Relaxed structures: LaZnSi

In LaZnSi, every Zn atom was replaced by Cu, Cd, In or Hg. Each began in the structure of LaZnSi, and the atoms and the lattice relaxed within its symmetry.

LaZnSi (P63/mmc), relaxed in LDA (CP2K):
{"group": "P6_3/mmc", "cell": {"a": 4.146, "c": 8.61}, "sites": [["La", "2a", 0, 0, 0], ["Si", "2d", "1/3", "2/3", 0.75], ["Zn", "2c", "1/3", "2/3", 0.25]]}

LaCdSi (P63/mmc), relaxed in r2SCAN (our DFT code):
{"group": "P6_3/mmc", "cell": {"a": 4.445, "c": 8.808}, "sites": [["Cd", "2c", "1/3", "2/3", 0.25], ["La", "2a", 0, 0, 0], ["Si", "2d", "1/3", "2/3", 0.75]]}

LaCdSi (P63/mmc), relaxed in HSE06 (our DFT code):
{"group": "P6_3/mmc", "cell": {"a": 4.448, "c": 8.756}, "sites": [["Cd", "2c", "1/3", "2/3", 0.25], ["La", "2a", 0, 0, 0], ["Si", "2d", "1/3", "2/3", 0.75]]}

LaInSi (P63/mmc), unstable to distortion according to a learned potential, relaxed in PBEsol (our DFT code):
{"group": "P6_3/mmc", "cell": {"a": 4.449, "c": 8.529}, "sites": [["In", "2c", "1/3", "2/3", 0.25], ["La", "2a", 0, 0, 0], ["Si", "2d", "1/3", "2/3", 0.75]]}

LaInSi (P63/mmc), unstable to distortion according to a learned potential, relaxed in r2SCAN (our DFT code):
{"group": "P6_3/mmc", "cell": {"a": 4.466, "c": 8.829}, "sites": [["In", "2c", "1/3", "2/3", 0.25], ["La", "2a", 0, 0, 0], ["Si", "2d", "1/3", "2/3", 0.75]]}

LaInSi (P63/mmc), unstable to distortion according to a learned potential, relaxed in HSE06 (our DFT code):
{"group": "P6_3/mmc", "cell": {"a": 4.458, "c": 8.751}, "sites": [["In", "2c", "1/3", "2/3", 0.25], ["La", "2a", 0, 0, 0], ["Si", "2d", "1/3", "2/3", 0.75]]}

LaHgSi (P63/mmc), relaxed in LDA (GPAW):
{"group": "P6_3/mmc", "cell": {"a": 4.355, "c": 8.592}, "sites": [["Hg", "2c", "1/3", "2/3", 0.25], ["La", "2a", 0, 0, 0], ["Si", "2d", "1/3", "2/3", 0.75]]}

LaHgSi (P63/mmc), relaxed in r2SCAN (our DFT code):
{"group": "P6_3/mmc", "cell": {"a": 4.405, "c": 8.875}, "sites": [["Hg", "2c", "1/3", "2/3", 0.25], ["La", "2a", 0, 0, 0], ["Si", "2d", "1/3", "2/3", 0.75]]}

LaHgSi (P63/mmc), relaxed in HSE06 (our DFT code):
{"group": "P6_3/mmc", "cell": {"a": 4.399, "c": 8.846}, "sites": [["Hg", "2c", "1/3", "2/3", 0.25], ["La", "2a", 0, 0, 0], ["Si", "2d", "1/3", "2/3", 0.75]]}

LaCuSi (P63/mmc), held on the lattice of LaZnSi, relaxed in PBEsol (our DFT code):
{"group": "P6_3/mmc", "cell": {"a": 4.172, "c": 8.645}, "sites": [["Cu", "2c", "1/3", "2/3", 0.25], ["La", "2a", 0, 0, 0], ["Si", "2d", "1/3", "2/3", 0.75]]}

LaCuSi (P63/mmc), held on the lattice of LaZnSi, relaxed in r2SCAN (our DFT code):
{"group": "P6_3/mmc", "cell": {"a": 4.2, "c": 8.85}, "sites": [["Cu", "2c", "1/3", "2/3", 0.25], ["La", "2a", 0, 0, 0], ["Si", "2d", "1/3", "2/3", 0.75]]}

LaCuSi (P63/mmc), held on the lattice of LaZnSi, relaxed in HSE06 (our DFT code):
{"group": "P6_3/mmc", "cell": {"a": 4.222, "c": 8.776}, "sites": [["Cu", "2c", "1/3", "2/3", 0.25], ["La", "2a", 0, 0, 0], ["Si", "2d", "1/3", "2/3", 0.75]]}
